Relaxed structures: Mg6TeSeO12

In Mg6TeSeO12, every Se atom was replaced by S or W. Each began in the structure of Mg6TeSeO12, and the atoms and the lattice relaxed within its symmetry.

Mg6TeSeO12 (R-3), relaxed in r2SCAN (VASP):
{"group": "R-3", "cell": {"a": 8.461, "c": 10.251}, "sites": [["Mg", "18f", 0.0432, 0.7762, 0.7129], ["O", "18f", 0.0248, 0.8372, 0.3844], ["O", "18f", 0.0309, 0.8383, 0.9031], ["Se", "3a", 0, 0, 0], ["Te", "3b", 0, 0, 0.5]]}

Mg6TeSO12 (R-3), relaxed in PBEsol (VASP):
{"group": "R-3", "cell": {"a": 8.392, "c": 10.193}, "sites": [["Mg", "18f", 0.0454, 0.778, 0.7161], ["O", "18f", 0.0248, 0.8352, 0.3831], ["O", "18f", 0.0319, 0.8502, 0.9065], ["S", "3a", 0, 0, 0], ["Te", "3b", 0, 0, 0.5]]}

Mg6WTeO12 (R-3), held on the lattice of Mg6TeSeO12, relaxed in r2SCAN (VASP):
{"group": "R-3", "cell": {"a": 8.461, "c": 10.251}, "sites": [["Mg", "18f", 0.0415, 0.7742, 0.7108], ["O", "18f", 0.0227, 0.822, 0.8985], ["O", "18f", 0.0231, 0.8372, 0.3833], ["Te", "3b", 0, 0, 0.5], ["W", "3a", 0, 0, 0]]}

Mg6WTeO12 (R-3), held on the lattice of Mg6TeSeO12, relaxed in PBEsol (VASP):
{"group": "R-3", "cell": {"a": 8.489, "c": 10.306}, "sites": [["Mg", "18f", 0.0421, 0.7746, 0.7113], ["O", "18f", 0.0228, 0.8226, 0.8987], ["O", "18f", 0.0232, 0.8367, 0.3825], ["Te", "3b", 0, 0, 0.5], ["W", "3a", 0, 0, 0]]}
